Cubic V3Zn2C from first principles

The starting structure is that of Nb3Al2C (P4132), with Nb replaced by V, and Al replaced by Zn.

VASP relaxed the atoms and the lattice in PBE, with PBE PAW potentials (C, V_pv, Zn), a 520 eV cutoff, Gaussian smearing of 0.1 eV and 4×4×4 k-points along the computed cell's own vectors. The spins are collinear and spin–orbit coupling is left out, so no moment has an orbital part. An atom's moment is the part within a sphere round it, so the atoms' moments needn't add up to the cell's.

Computing times, on virtual CPUs of a shared server
Method | k-points | Work | Runs | Total CPU time
PBE (VASP) | 4×4×4 | 1 cell of 24 atoms, relaxed | 4 | 3.8 h
A total includes any relaxation, mostly from another method's geometry, and further runs for band edges, spin states, other properties or references, whose cells and meshes can differ.

The PBE formation energy is against the pure elements, each relaxed by the same method, and has no fitted corrections. In a test on known compounds, such values lay typically 0.05 eV per atom from measured enthalpies, and over 0.18 in one case of ten. It doesn't show whether the crystal is stable against other compounds.

The crystal is cubic, P4132 (No. 213), with a = 6.634 Å. These and the sites are of the conventional cell, and the computed one has 24 atoms.

Element | Site | Position | Spin moment in PBE (μB)
C | 4a | 0.3750, 0.3750, 0.3750 | 0.00
V | 12d | 0.1250, 0.2123, 0.4623 | 0.00
Zn | 8c | 0.0718, 0.0718, 0.0718 | 0.00

Property | Method and value
Net spin moment of the 24-atom cell | PBE gives 0.00 μB
Formation energy | PBE gives −0.259 eV/atom
Volume | PBE gives 12.17 Å³ per atom

In PBE the state given has no atom with a moment of 0.1 μB or more, and no gap or one of under 0.1 eV. Its spins started with sizes of 2.5 μB on V. The crystal was first relaxed from a start with parallel spins, and two other patterns of signs were then tried at that geometry. Both ended with much the same moments as the first. An order that wasn't tried may lie lower. The relaxation kept the symmetry of the atoms and their starting spins. Any distortions of under 0.02 Å were then averaged out.